Relaxed structures: Sn2Si2CGe3

The amount of P in Sn2Si2CGe3 was varied, by putting it in place of one C atom (next to 4 Sn) in cells of 48 and 32 atoms. In each cell the atoms and the lattice relaxed.

Sn2Si2CGe3 (Cmm2), relaxed in PBEsol:
{"group": "Cmm2", "cell": {"a": 7.848, "b": 15.605, "c": 5.553}, "sites": [["C", "2a", 0, 0, 0.6939], ["C", "2b", 0, 0.5, 0.7482], ["Ge", "4e", 0, 0.2401, 0.7724], ["Ge", "8f", 0.233, 0.123, 0.2521], ["Si", "4c", 0.25, 0.25, 0.0236], ["Si", "4e", 0, 0.1067, 0.5234], ["Sn", "4d", 0.2442, 0, 0.9352], ["Sn", "4e", 0, 0.3851, 0.5202]]}

Sn2Si2CGe3 (Cmm2), relaxed in HSE06:
{"group": "Cmm2", "cell": {"a": 7.858, "b": 15.626, "c": 5.561}, "sites": [["C", "2a", 0, 0, 0.6944], ["C", "2b", 0, 0.5, 0.7476], ["Ge", "4e", 0, 0.2405, 0.7728], ["Ge", "8f", 0.2338, 0.1231, 0.2521], ["Si", "4c", 0.25, 0.25, 0.0234], ["Si", "4e", 0, 0.1067, 0.5224], ["Sn", "4d", 0.2445, 0, 0.936], ["Sn", "4e", 0, 0.3852, 0.5203]]}

Sn2Si2CGe3 (Cmm2), relaxed in HISS:
{"group": "Cmm2", "cell": {"a": 7.806, "b": 15.531, "c": 5.527}, "sites": [["C", "2a", 0, 0, 0.6956], ["C", "2b", 0, 0.5, 0.7471], ["Ge", "4e", 0, 0.2408, 0.7726], ["Ge", "8f", 0.2342, 0.123, 0.2519], ["Si", "4c", 0.25, 0.25, 0.0233], ["Si", "4e", 0, 0.1069, 0.5222], ["Sn", "4d", 0.2448, 0, 0.9366], ["Sn", "4e", 0, 0.3852, 0.5201]]}

P substituting for C (next to 4 Sn) in Sn2Si2CGe3 (Cmm2), 16.7% P, relaxed in PBEsol:
48
Lattice="-7.9868 0 5.5457 3.9947 -7.8143 5.5475 3.9947 7.8143 5.5475" pbc="T T T"
C -0.173 0 1.701
Si -0.038 -1.69 2.608
Si -0.038 1.69 2.608
Ge -1.83 -1.962 4.144
Ge 1.806 -1.92 4.144
Ge 1.806 1.92 4.144
Ge -1.83 1.962 4.144
Si 1.973 -3.91 5.419
Si 1.973 3.91 5.419
Sn -6.427 0 5.805
Sn -1.551 0 5.834
Sn 2.061 0 5.91
Ge 3.989 -4.036 6.769
P -3.998 0 6.753
Ge 3.989 4.036 6.769
Ge 0.02 -3.778 6.852
C 4.047 0 6.944
Ge 0.02 3.778 6.852
C 0.195 0 7.268
Sn 4.006 -1.798 8.219
Si 0.078 -1.673 8.209
Si 0.078 1.673 8.209
Sn 4.006 1.798 8.219
Sn -0.007 -6.046 8.281
Sn -3.993 -1.973 8.327
Sn -3.993 1.973 8.327
Sn -0.007 6.046 8.281
Ge -2.192 -5.862 9.647
Ge -2.192 5.862 9.647
Ge -1.802 -1.912 9.683
Ge 1.901 -1.922 9.727
Ge 6.121 -1.917 9.695
Ge -1.802 1.912 9.683
Ge 1.901 1.922 9.727
Ge 6.121 1.917 9.695
Si -1.996 -3.901 10.95
Si 2.023 -3.898 11.014
Si -1.996 3.901 10.95
Si 2.023 3.898 11.014
Sn -1.937 0 11.462
Sn 1.934 0 11.496
Sn 5.926 0 11.468
Ge -0.012 -3.717 12.321
Ge -0.012 3.717 12.321
C 3.946 0 12.526
C -0.02 0 12.78
Si -0.036 -1.668 13.709
Si -0.036 1.668 13.709

P substituting for C (next to 4 Sn) in Sn2Si2CGe3 (Cmm2), 16.7% P, relaxed in r2SCAN:
48
Lattice="-8.0047 0 5.5624 4.0031 -7.8352 5.5635 4.0031 7.8352 5.5635" pbc="T T T"
C -0.15 0 1.708
Si -0.03 -1.696 2.626
Si -0.03 1.696 2.626
Ge -1.841 -1.967 4.148
Ge -1.841 1.967 4.148
Ge 1.82 -1.935 4.162
Ge 1.82 1.935 4.162
Si 1.978 -3.925 5.44
Si 1.978 3.925 5.44
Sn -6.417 0 5.814
Sn -1.58 0 5.839
Sn 2.057 0 5.919
Ge 3.999 -4.046 6.791
P -4.006 0 6.81
Ge 3.999 4.046 6.791
Ge 0.014 -3.789 6.861
Ge 0.014 3.789 6.861
C 4.049 0 6.966
C 0.17 0 7.289
Sn 4.012 -1.807 8.242
Si 0.067 -1.682 8.237
Si 0.067 1.682 8.237
Sn 4.012 1.807 8.242
Sn -0.008 -6.055 8.293
Sn -0.008 6.055 8.293
Sn -4 -1.992 8.36
Sn -4 1.992 8.36
Ge -2.187 -5.876 9.677
Ge -1.813 -1.927 9.721
Ge 1.903 -1.932 9.747
Ge 6.127 -1.928 9.72
Ge -1.813 1.927 9.721
Ge 1.903 1.932 9.747
Ge 6.127 1.928 9.72
Ge -2.187 5.876 9.677
Si -1.999 -3.917 10.989
Si 2.024 -3.91 11.034
Si -1.999 3.917 10.989
Si 2.024 3.91 11.034
Sn -1.946 0 11.488
Sn 1.943 0 11.512
Sn 5.948 0 11.489
Ge -0.008 -3.729 12.356
Ge -0.008 3.729 12.356
C 3.96 0 12.557
C -0.019 0 12.825
Si -0.034 -1.674 13.759
Si -0.034 1.674 13.759

P substituting for C (next to 4 Sn) in Sn2Si2CGe3 (Cmm2), 16.7% P, relaxed in HSE06:
48
Lattice="-7.9971 0 5.557 3.9995 -7.8254 5.5583 3.9995 7.8254 5.5583" pbc="T T T"
C -0.164 0 1.698
Si -0.035 -1.691 2.619
Si -0.035 1.691 2.619
Ge -1.84 -1.958 4.149
Ge -1.84 1.958 4.149
Ge 1.818 -1.924 4.156
Ge 1.818 1.924 4.156
Si 1.976 -3.917 5.432
Si 1.976 3.917 5.432
Sn -6.426 0 5.82
Sn -1.564 0 5.846
Sn 2.061 0 5.921
Ge 3.995 -4.038 6.785
P -4.003 0 6.789
Ge 3.995 4.038 6.785
Ge 0.017 -3.787 6.86
Ge 0.017 3.787 6.86
C 4.05 0 6.96
C 0.185 0 7.275
Sn 4.01 -1.798 8.232
Si 0.072 -1.676 8.226
Si 0.072 1.676 8.226
Sn 4.01 1.798 8.232
Sn -0.009 -6.055 8.29
Sn -3.997 -1.978 8.344
Sn -3.997 1.978 8.344
Sn -0.009 6.055 8.29
Ge -2.187 -5.876 9.67
Ge -1.813 -1.917 9.707
Ge 1.906 -1.925 9.741
Ge 6.121 -1.92 9.713
Ge -1.813 1.917 9.707
Ge 1.906 1.925 9.741
Ge 6.121 1.92 9.713
Ge -2.187 5.876 9.67
Si -1.998 -3.91 10.975
Si 2.024 -3.906 11.027
Si -1.998 3.91 10.975
Si 2.024 3.906 11.027
Sn -1.942 0 11.482
Sn 1.94 0 11.511
Sn 5.936 0 11.489
Ge -0.01 -3.727 12.346
Ge -0.01 3.727 12.346
C 3.952 0 12.55
C -0.018 0 12.802
Si -0.034 -1.669 13.741
Si -0.034 1.669 13.741

P substituting for C (next to 4 Sn) in Sn2Si2CGe3 (Cmm2), 16.7% P, relaxed in HISS:
48
Lattice="-7.9458 0 5.5207 3.9738 -7.781 5.5219 3.9738 7.781 5.5219" pbc="T T T"
C -0.16 0 1.68
Si -0.033 -1.684 2.605
Si -0.033 1.684 2.605
Ge -1.831 -1.945 4.122
Ge 1.813 -1.915 4.13
Ge -1.831 1.945 4.122
Ge 1.813 1.915 4.13
Si 1.963 -3.897 5.399
Si 1.963 3.897 5.399
Sn -6.38 0 5.78
Sn -1.559 0 5.804
Sn 2.047 0 5.878
Ge 3.97 -4.013 6.743
Ge 3.97 4.013 6.743
Ge 0.015 -3.769 6.816
P -3.977 0 6.755
Ge 0.015 3.769 6.816
C 4.023 0 6.915
C 0.18 0 7.219
Sn -0.009 -6.021 8.235
Sn 3.983 -1.788 8.177
Si 0.069 -1.668 8.174
Si 0.069 1.668 8.174
Sn 3.983 1.788 8.177
Sn -0.009 6.021 8.235
Sn -3.97 -1.97 8.289
Sn -3.97 1.97 8.289
Ge -2.17 -5.845 9.609
Ge -1.805 -1.908 9.646
Ge 6.076 -1.909 9.649
Ge -1.805 1.908 9.646
Ge 6.076 1.909 9.649
Ge -2.17 5.845 9.609
Ge 1.895 -1.914 9.676
Ge 1.895 1.914 9.676
Si -1.984 -3.89 10.905
Si -1.984 3.89 10.905
Si 2.01 -3.884 10.953
Si 2.01 3.884 10.953
Sn -1.931 0 11.403
Sn 1.93 0 11.43
Sn 5.897 0 11.409
Ge -0.009 -3.708 12.267
Ge -0.009 3.708 12.267
C 3.927 0 12.469
C -0.018 0 12.712
Si -0.033 -1.662 13.653
Si -0.033 1.662 13.653

P substituting for C (next to 4 Sn) in Sn2Si2CGe3 (Cmm2), 25% P, relaxed in PBEsol:
32
Lattice="4.032 -7.8155 0 8.0663 0.0013 5.5378 -8.0663 -0.0013 5.5378" pbc="T T T"
C -0.159 -0.022 1.703
Si 4.001 -6.158 2.621
Si -0.03 -1.707 2.613
Sn 0.002 -6.045 2.725
Sn 4.037 -1.969 2.789
Ge -2.182 -5.863 4.12
Ge 2.182 -5.852 4.126
Ge 5.86 -5.899 4.143
Ge -1.853 -1.954 4.12
Ge 1.831 -1.904 4.136
Ge 6.238 -1.915 4.143
Si -2.017 -3.908 5.434
Si 2.008 -3.88 5.426
Si 6.049 -3.907 5.421
Sn 2.441 -7.811 5.823
Sn -6.476 -0.006 5.823
Sn 6.078 -7.808 5.925
Sn 6.02 -0.006 5.925
P -4.033 -0.001 6.742
Ge -4.029 -4.104 6.774
Ge 4.027 -4.007 6.789
Ge 8.071 -3.807 6.789
Ge -0.006 -3.713 6.774
C 4.033 0.001 6.957
C 4.191 -7.793 7.241
Si 4.062 -6.108 8.151
Si 0.031 -1.657 8.159
Sn -0.005 -5.847 8.327
Sn 4.03 -1.771 8.263
Ge 2.201 -5.911 9.674
Ge 1.85 -1.964 9.664
Si 2.024 -3.935 10.964

P substituting for C (next to 4 Sn) in Sn2Si2CGe3 (Cmm2), 25% P, relaxed in r2SCAN:
32
Lattice="4.0397 -7.8374 0 8.0807 0.0008 5.5574 -8.0807 -0.0008 5.5574" pbc="T T T"
C -0.142 -0.019 1.711
Si 4.014 -6.17 2.637
Si -0.025 -1.711 2.632
Sn 0.003 -6.055 2.726
Sn 4.044 -1.987 2.803
Ge -2.18 -5.878 4.13
Ge 2.181 -5.871 4.136
Ge -1.861 -1.96 4.13
Ge 5.878 -5.907 4.162
Ge 1.842 -1.922 4.155
Ge 6.242 -1.93 4.162
Si -2.021 -3.919 5.444
Si 2.011 -3.901 5.445
Si 6.06 -3.918 5.448
Sn 2.426 -7.834 5.834
Sn -6.467 -0.004 5.834
Sn 6.086 -7.832 5.935
Sn 6.035 -0.004 5.935
Ge -4.034 -4.11 6.793
Ge 4.033 -4.022 6.813
Ge 8.088 -3.815 6.813
Ge -0.007 -3.728 6.793
P -4.04 0 6.798
C 4.04 0 6.979
C 4.182 -7.818 7.268
Si 4.065 -6.126 8.189
Si 0.026 -1.668 8.194
Sn 4.037 -1.782 8.283
Sn -0.005 -5.85 8.361
Ge 2.197 -5.915 9.713
Ge 1.858 -1.967 9.694
Si 2.029 -3.936 11.002

P substituting for C (next to 4 Sn) in Sn2Si2CGe3 (Cmm2), 25% P, relaxed in HSE06:
32
Lattice="4.0369 -7.8279 0 8.0752 0.0008 5.5508 -8.0752 -0.0008 5.5508" pbc="T T T"
C -0.15 -0.02 1.7
Si 4.009 -6.167 2.63
Si -0.028 -1.707 2.625
Sn 0.003 -6.056 2.724
Sn 4.042 -1.976 2.795
Ge -2.178 -5.877 4.128
Ge 2.179 -5.869 4.134
Ge -1.86 -1.952 4.128
Ge 1.842 -1.911 4.149
Ge 5.876 -5.907 4.156
Ge 6.237 -1.92 4.156
Si -2.019 -3.914 5.439
Si 2.01 -3.894 5.437
Si 6.056 -3.914 5.438
Sn 2.435 -7.824 5.836
Sn -6.474 -0.005 5.836
Sn 6.084 -7.822 5.937
Sn 6.028 -0.005 5.937
Ge -4.031 -4.105 6.788
Ge 4.031 -4.013 6.806
Ge 8.082 -3.814 6.806
Ge -0.007 -3.724 6.788
P -4.038 0 6.78
C 4.038 0 6.972
C 4.187 -7.808 7.251
Si 4.065 -6.121 8.176
Si 0.028 -1.661 8.181
Sn -0.005 -5.852 8.346
Sn 4.034 -1.772 8.275
Ge 2.195 -5.917 9.7
Ge 1.858 -1.959 9.685
Si 2.027 -3.934 10.988

P substituting for C (next to 4 Sn) in Sn2Si2CGe3 (Cmm2), 25% P, relaxed in HISS:
32
Lattice="4.0107 -7.7845 0 8.0224 0.0006 5.5159 -8.0224 -0.0006 5.5159" pbc="T T T"
C -0.146 -0.02 1.682
Si 3.985 -6.131 2.615
Si -0.026 -1.699 2.61
Sn 0.003 -6.022 2.706
Sn 4.015 -1.968 2.776
Ge 5.843 -5.873 4.132
Ge -2.161 -5.845 4.102
Ge 2.163 -5.838 4.108
Ge -1.851 -1.94 4.102
Ge 1.836 -1.903 4.124
Ge 6.19 -1.911 4.132
Si -2.006 -3.893 5.403
Si 1.996 -3.875 5.404
Si 6.017 -3.892 5.407
Sn 2.414 -7.781 5.796
Sn -6.426 -0.004 5.796
Sn 6.046 -7.779 5.895
Sn 5.987 -0.005 5.895
Ge -4.004 -4.079 6.746
Ge -0.008 -3.706 6.746
P -4.011 0 6.749
Ge 4.003 -3.989 6.766
Ge 8.03 -3.795 6.766
C 4.011 0 6.93
C 4.157 -7.765 7.198
Si 4.036 -6.086 8.126
Si 0.026 -1.654 8.131
Sn 4.008 -1.763 8.222
Sn -0.005 -5.816 8.292
Ge 2.175 -5.882 9.64
Ge 1.848 -1.946 9.624
Si 2.014 -3.91 10.92
